Relaxed structures: TiTaWAl

In TiTaWAl, one Ti atom in 8 was replaced by Sc, Zr or Nb. All runs used one cell of 32 atoms, in which the atoms and the lattice relaxed.

TiTaWAl (F-43m), relaxed in BEEF-vdW (VASP):
{"group": "F-43m", "cell": {"a": 6.425}, "sites": [["Al", "4c", 0.25, 0.25, 0.25], ["Ta", "4b", 0, 0, 0.5], ["Ti", "4a", 0, 0, 0], ["W", "4d", 0.25, 0.25, 0.75]]}

TiTaWAl (F-43m), relaxed in HSE06 (our DFT code):
{"group": "F-43m", "cell": {"a": 6.389}, "sites": [["Al", "4c", 0.25, 0.25, 0.25], ["Ta", "4b", 0, 0, 0.5], ["Ti", "4a", 0, 0, 0], ["W", "4d", 0.25, 0.25, 0.75]]}

Sc substituting for Ti in TiTaWAl (F-43m), 1 in 8, relaxed in r2SCAN (our DFT code):
{"group": "F-43m", "cell": {"a": 12.828}, "sites": [["Al", "16e", 0.1251, 0.1251, 0.3749], ["Al", "16e", 0.1267, 0.1267, 0.8733], ["Sc", "4a", 0, 0, 0], ["Ta", "4c", 0.25, 0.25, 0.25], ["Ta", "4d", 0.25, 0.25, 0.75], ["Ta", "24f", 0, 0, 0.2508], ["Ti", "4b", 0, 0, 0.5], ["Ti", "24g", 0, 0.25, 0.75], ["W", "16e", 0.1251, 0.1251, 0.6251], ["W", "16e", 0.127, 0.127, 0.127]]}

Sc substituting for Ti in TiTaWAl (F-43m), 1 in 8, relaxed in PBEsol (our DFT code):
{"group": "F-43m", "cell": {"a": 12.752}, "sites": [["Al", "16e", 0.125, 0.125, 0.375], ["Al", "16e", 0.1267, 0.1267, 0.8733], ["Sc", "4a", 0, 0, 0], ["Ta", "4c", 0.25, 0.25, 0.25], ["Ta", "4d", 0.25, 0.25, 0.75], ["Ta", "24f", 0, 0, 0.2507], ["Ti", "4b", 0, 0, 0.5], ["Ti", "24g", 0, 0.25, 0.25], ["W", "16e", 0.1251, 0.1251, 0.6251], ["W", "16e", 0.127, 0.127, 0.127]]}

Sc substituting for Ti in TiTaWAl (F-43m), 1 in 8, relaxed in BEEF-vdW (VASP):
{"group": "F-43m", "cell": {"a": 12.883}, "sites": [["Al", "16e", 0.1251, 0.1251, 0.3749], ["Al", "16e", 0.1267, 0.1267, 0.8733], ["Sc", "4a", 0, 0, 0], ["Ta", "4c", 0.25, 0.25, 0.25], ["Ta", "4d", 0.25, 0.25, 0.75], ["Ta", "24f", 0, 0, 0.2507], ["Ti", "4b", 0, 0, 0.5], ["Ti", "24g", 0, 0.25, 0.75], ["W", "16e", 0.1251, 0.1251, 0.6251], ["W", "16e", 0.1269, 0.1269, 0.1269]]}

Sc substituting for Ti in TiTaWAl (F-43m), 1 in 8, relaxed in r2SCAN+SOC (our DFT code):
{"group": "F-43m", "cell": {"a": 12.827}, "sites": [["Al", "16e", 0.1251, 0.1251, 0.3749], ["Al", "16e", 0.1267, 0.1267, 0.8733], ["Sc", "4a", 0, 0, 0], ["Ta", "4c", 0.25, 0.25, 0.25], ["Ta", "4d", 0.25, 0.25, 0.75], ["Ta", "24f", 0, 0, 0.2508], ["Ti", "4b", 0, 0, 0.5], ["Ti", "24g", 0, 0.25, 0.75], ["W", "16e", 0.1251, 0.1251, 0.6251], ["W", "16e", 0.1269, 0.1269, 0.1269]]}

Sc substituting for Ti in TiTaWAl (F-43m), 1 in 8, relaxed in HSE06 (our DFT code):
{"group": "F-43m", "cell": {"a": 12.813}, "sites": [["Al", "16e", 0.1252, 0.1252, 0.3748], ["Al", "16e", 0.1266, 0.1266, 0.8734], ["Sc", "4a", 0, 0, 0], ["Ta", "4c", 0.25, 0.25, 0.25], ["Ta", "4d", 0.25, 0.25, 0.75], ["Ta", "24f", 0, 0, 0.2509], ["Ti", "4b", 0, 0, 0.5], ["Ti", "24g", 0.0001, 0.25, 0.75], ["W", "16e", 0.1251, 0.1251, 0.6251], ["W", "16e", 0.127, 0.127, 0.127]]}

Zr substituting for Ti in TiTaWAl (F-43m), 1 in 8, relaxed in r2SCAN (our DFT code):
{"group": "F-43m", "cell": {"a": 12.842}, "sites": [["Al", "16e", 0.1252, 0.1252, 0.3748], ["Al", "16e", 0.1277, 0.1277, 0.8723], ["Ta", "4c", 0.25, 0.25, 0.25], ["Ta", "4d", 0.25, 0.25, 0.75], ["Ta", "24f", 0, 0, 0.2508], ["Ti", "4b", 0, 0, 0.5], ["Ti", "24g", 0.0001, 0.25, 0.25], ["W", "16e", 0.1253, 0.1253, 0.6253], ["W", "16e", 0.127, 0.127, 0.127], ["Zr", "4a", 0, 0, 0]]}

Zr substituting for Ti in TiTaWAl (F-43m), 1 in 8, relaxed in PBEsol (our DFT code):
{"group": "F-43m", "cell": {"a": 12.766}, "sites": [["Al", "16e", 0.1251, 0.1251, 0.3749], ["Al", "16e", 0.1278, 0.1278, 0.8722], ["Ta", "4c", 0.25, 0.25, 0.25], ["Ta", "4d", 0.25, 0.25, 0.75], ["Ta", "24f", 0, 0, 0.2507], ["Ti", "4b", 0, 0, 0.5], ["Ti", "24g", 0.0002, 0.25, 0.25], ["W", "16e", 0.1252, 0.1252, 0.6252], ["W", "16e", 0.127, 0.127, 0.127], ["Zr", "4a", 0, 0, 0]]}

Zr substituting for Ti in TiTaWAl (F-43m), 1 in 8, relaxed in BEEF-vdW (VASP):
{"group": "F-43m", "cell": {"a": 12.898}, "sites": [["Al", "16e", 0.1251, 0.1251, 0.3749], ["Al", "16e", 0.1278, 0.1278, 0.8722], ["Ta", "4c", 0.25, 0.25, 0.25], ["Ta", "4d", 0.25, 0.25, 0.75], ["Ta", "24f", 0, 0, 0.2507], ["Ti", "4b", 0, 0, 0.5], ["Ti", "24g", 0.0002, 0.25, 0.25], ["W", "16e", 0.1252, 0.1252, 0.6252], ["W", "16e", 0.127, 0.127, 0.127], ["Zr", "4a", 0, 0, 0]]}

Zr substituting for Ti in TiTaWAl (F-43m), 1 in 8, relaxed in r2SCAN+SOC (our DFT code):
{"group": "F-43m", "cell": {"a": 12.841}, "sites": [["Al", "16e", 0.1252, 0.1252, 0.3748], ["Al", "16e", 0.1277, 0.1277, 0.8723], ["Ta", "4c", 0.25, 0.25, 0.25], ["Ta", "4d", 0.25, 0.25, 0.75], ["Ta", "24f", 0, 0, 0.2508], ["Ti", "4b", 0, 0, 0.5], ["Ti", "24g", 0.0002, 0.25, 0.25], ["W", "16e", 0.1252, 0.1252, 0.6252], ["W", "16e", 0.127, 0.127, 0.127], ["Zr", "4a", 0, 0, 0]]}

Zr substituting for Ti in TiTaWAl (F-43m), 1 in 8, relaxed in HSE06 (our DFT code):
{"group": "F-43m", "cell": {"a": 12.827}, "sites": [["Al", "16e", 0.1252, 0.1252, 0.3748], ["Al", "16e", 0.1276, 0.1276, 0.8724], ["Ta", "4c", 0.25, 0.25, 0.25], ["Ta", "4d", 0.25, 0.25, 0.75], ["Ta", "24f", 0, 0, 0.251], ["Ti", "4b", 0, 0, 0.5], ["Ti", "24g", 0.0001, 0.25, 0.25], ["W", "16e", 0.1253, 0.1253, 0.6253], ["W", "16e", 0.1269, 0.1269, 0.1269], ["Zr", "4a", 0, 0, 0]]}

Nb substituting for Ti in TiTaWAl (F-43m), 1 in 8, relaxed in r2SCAN (our DFT code):
{"group": "F-43m", "cell": {"a": 12.81}, "sites": [["Al", "16e", 0.1252, 0.1252, 0.3748], ["Al", "16e", 0.1261, 0.1261, 0.8739], ["Nb", "4a", 0, 0, 0], ["Ta", "4c", 0.25, 0.25, 0.25], ["Ta", "4d", 0.25, 0.25, 0.75], ["Ta", "24f", 0, 0, 0.2502], ["Ti", "4b", 0, 0, 0.5], ["Ti", "24g", 0.0004, 0.25, 0.25], ["W", "16e", 0.125, 0.125, 0.125], ["W", "16e", 0.1251, 0.1251, 0.6251]]}

Nb substituting for Ti in TiTaWAl (F-43m), 1 in 8, relaxed in PBEsol (our DFT code):
{"group": "F-43m", "cell": {"a": 12.736}, "sites": [["Al", "16e", 0.1252, 0.1252, 0.3748], ["Al", "16e", 0.1261, 0.1261, 0.8739], ["Nb", "4a", 0, 0, 0], ["Ta", "4c", 0.25, 0.25, 0.25], ["Ta", "4d", 0.25, 0.25, 0.75], ["Ta", "24f", 0, 0, 0.2501], ["Ti", "4b", 0, 0, 0.5], ["Ti", "24g", 0.0004, 0.25, 0.25], ["W", "16e", 0.1251, 0.1251, 0.6251], ["W", "16e", 0.1251, 0.1251, 0.1251]]}

Nb substituting for Ti in TiTaWAl (F-43m), 1 in 8, relaxed in BEEF-vdW (VASP):
{"group": "F-43m", "cell": {"a": 12.867}, "sites": [["Al", "16e", 0.1252, 0.1252, 0.3748], ["Al", "16e", 0.1261, 0.1261, 0.8739], ["Nb", "4a", 0, 0, 0], ["Ta", "4c", 0.25, 0.25, 0.25], ["Ta", "4d", 0.25, 0.25, 0.75], ["Ta", "24f", 0, 0, 0.2501], ["Ti", "4b", 0, 0, 0.5], ["Ti", "24g", 0.0004, 0.25, 0.25], ["W", "16e", 0.1251, 0.1251, 0.6251], ["W", "16e", 0.1251, 0.1251, 0.1251]]}

Nb substituting for Ti in TiTaWAl (F-43m), 1 in 8, relaxed in r2SCAN+SOC (our DFT code):
{"group": "F-43m", "cell": {"a": 12.809}, "sites": [["Al", "16e", 0.1252, 0.1252, 0.3748], ["Al", "16e", 0.1261, 0.1261, 0.8739], ["Nb", "4a", 0, 0, 0], ["Ta", "4c", 0.25, 0.25, 0.25], ["Ta", "4d", 0.25, 0.25, 0.75], ["Ta", "24f", 0, 0, 0.2502], ["Ti", "4b", 0, 0, 0.5], ["Ti", "24g", 0.0003, 0.25, 0.25], ["W", "16e", 0.125, 0.125, 0.125], ["W", "16e", 0.1251, 0.1251, 0.6251]]}

Nb substituting for Ti in TiTaWAl (F-43m), 1 in 8, relaxed in HSE06 (our DFT code):
{"group": "F-43m", "cell": {"a": 12.795}, "sites": [["Al", "16e", 0.1252, 0.1252, 0.3748], ["Al", "16e", 0.126, 0.126, 0.874], ["Nb", "4a", 0, 0, 0], ["Ta", "4c", 0.25, 0.25, 0.25], ["Ta", "4d", 0.25, 0.25, 0.75], ["Ta", "24f", 0, 0, 0.2503], ["Ti", "4b", 0, 0, 0.5], ["Ti", "24g", 0.0004, 0.25, 0.25], ["W", "16e", 0.1249, 0.1249, 0.1249], ["W", "16e", 0.1251, 0.1251, 0.6251]]}
